Relaxed structures: BaZrSi3O9

Biaxial strain was applied to BaZrSi3O9 in the (0001) plane. Positive strain is tensile. The atoms and the rest of the lattice relaxed, so that the only stress is the imposed one.

BaZrSi3O9 (P-6c2), -1.5% biaxial strain in the (0001) plane, relaxed in PBE (Quantum ESPRESSO):
{"group": "P-6c2", "cell": {"a": 6.744, "c": 10.269}, "sites": [["Ba", "2a", 0, 0, 0], ["O", "6k", 0.1333, 0.4171, 0.75], ["O", "12l", 0.4054, 0.0871, 0.1174], ["Si", "6k", 0.0516, 0.4412, 0.25], ["Zr", "2e", "2/3", "1/3", 0]]}

BaZrSi3O9 (P-6c2), -3% biaxial strain in the (0001) plane, relaxed in PBE (Quantum ESPRESSO):
{"group": "P-6c2", "cell": {"a": 6.642, "c": 10.403}, "sites": [["Ba", "2a", 0, 0, 0], ["O", "6k", 0.1293, 0.4137, 0.75], ["O", "12l", 0.4037, 0.0884, 0.1181], ["Si", "6k", 0.0491, 0.4377, 0.25], ["Zr", "2e", "2/3", "1/3", 0]]}

BaZrSi3O9 (P-6c2), -4.5% biaxial strain in the (0001) plane, relaxed in PBE (Quantum ESPRESSO):
{"group": "P-6c2", "cell": {"a": 6.539, "c": 10.542}, "sites": [["Ba", "2a", 0, 0, 0], ["O", "6k", 0.1253, 0.4102, 0.75], ["O", "12l", 0.4021, 0.0894, 0.1187], ["Si", "6k", 0.0466, 0.4342, 0.25], ["Zr", "2e", "2/3", "1/3", 0]]}

BaZrSi3O9 (P-6c2), -4.5% biaxial strain in the (0001) plane, other dimensions held, relaxed in PBE (Quantum ESPRESSO):
{"group": "P-6c2", "cell": {"a": 6.539, "c": 10.142}, "sites": [["Ba", "2a", 0, 0, 0], ["O", "6k", 0.1237, 0.4108, 0.75], ["O", "12l", 0.3977, 0.0883, 0.1164], ["Si", "6k", 0.0497, 0.4346, 0.25], ["Zr", "2e", "2/3", "1/3", 0]]}
